Relaxed structures: Si2Te

Sheets with different numbers of (010) layers were taken from layered Si2Te, stacked as in the bulk. Each sheet stands free in vacuum, and its atoms and in-plane lattice relaxed.

A sheet of Si2Te (Cmcm), 1 layer, relaxed in r2SCAN+rVV10:
6
Lattice="3.9765 0 0 0 3.8191 0 0 0 20.348" pbc="T T F"
Te 1.988 2.864 6.549
Si 1.988 0.955 8.191
Si 0 0.955 9.487
Si 0 2.864 10.861
Si 1.988 2.864 12.157
Te 1.988 0.955 13.799

A sheet of Si2Te (Cmcm), 1 layer, relaxed in rVV10:
6
Lattice="4.0064 0 0 0 3.8683 0 0 0 20.348" pbc="T T F"
Te 2.003 2.901 6.501
Si 2.003 0.967 8.172
Si 0 0.967 9.484
Si 0 2.901 10.864
Si 2.003 2.901 12.176
Te 2.003 0.967 13.847

A sheet of Si2Te (Cmcm), 2 layers, relaxed in r2SCAN+rVV10:
12
Lattice="3.9778 0 0 0 3.8259 0 0 0 30.4932" pbc="T T F"
Te 1.989 2.869 6.538
Si 1.989 0.956 8.178
Si 0 0.956 9.472
Si 0 2.869 10.844
Si 1.989 2.869 12.138
Te 1.989 0.956 13.787
Te 0 2.869 16.706
Si 0 0.956 18.356
Si 1.989 0.956 19.65
Si 1.989 2.869 21.021
Si 0 2.869 22.315
Te 0 0.956 23.955

A sheet of Si2Te (Cmcm), 2 layers, relaxed in rVV10:
12
Lattice="4.01 0 0 0 3.8807 0 0 0 30.4932" pbc="T T F"
Te 2.005 2.911 6.504
Si 2.005 0.97 8.17
Si 0 0.97 9.48
Si 0 2.911 10.856
Si 2.005 2.911 12.165
Te 2.005 0.97 13.847
Te 0 2.911 16.646
Si 0 0.97 18.328
Si 2.005 0.97 19.637
Si 2.005 2.911 21.013
Si 0 2.911 22.323
Te 0 0.97 23.99

A sheet of Si2Te (Cmcm), 3 layers, relaxed in r2SCAN+rVV10:
18
Lattice="3.9778 0 0 0 3.8294 0 0 0 40.6383" pbc="T T F"
Te 1.989 2.872 6.534
Si 1.989 0.957 8.172
Si 0 0.957 9.467
Si 0 2.872 10.837
Si 1.989 2.872 12.131
Te 1.989 0.957 13.779
Te 0 2.872 16.694
Si 0 0.957 18.341
Si 1.989 0.957 19.634
Si 1.989 2.872 21.004
Si 0 2.872 22.297
Te 0 0.957 23.945
Te 1.989 2.872 26.859
Si 1.989 0.957 28.508
Si 0 0.957 29.802
Si 0 2.872 31.172
Si 1.989 2.872 32.466
Te 1.989 0.957 34.105

A sheet of Si2Te (Cmcm), 3 layers, relaxed in rVV10:
18
Lattice="4.011 0 0 0 3.8853 0 0 0 40.6383" pbc="T T F"
Te 2.005 2.914 6.504
Si 2.005 0.971 8.169
Si 0 0.971 9.48
Si 0 2.914 10.854
Si 2.005 2.914 12.163
Te 2.005 0.971 13.843
Te 0 2.914 16.645
Si 0 0.971 18.324
Si 2.005 0.971 19.632
Si 2.005 2.914 21.006
Si 0 2.914 22.314
Te 0 0.971 23.994
Te 2.005 2.914 26.795
Si 2.005 0.971 28.475
Si 0 0.971 29.784
Si 0 2.914 31.159
Si 2.005 2.914 32.469
Te 2.005 0.971 34.134
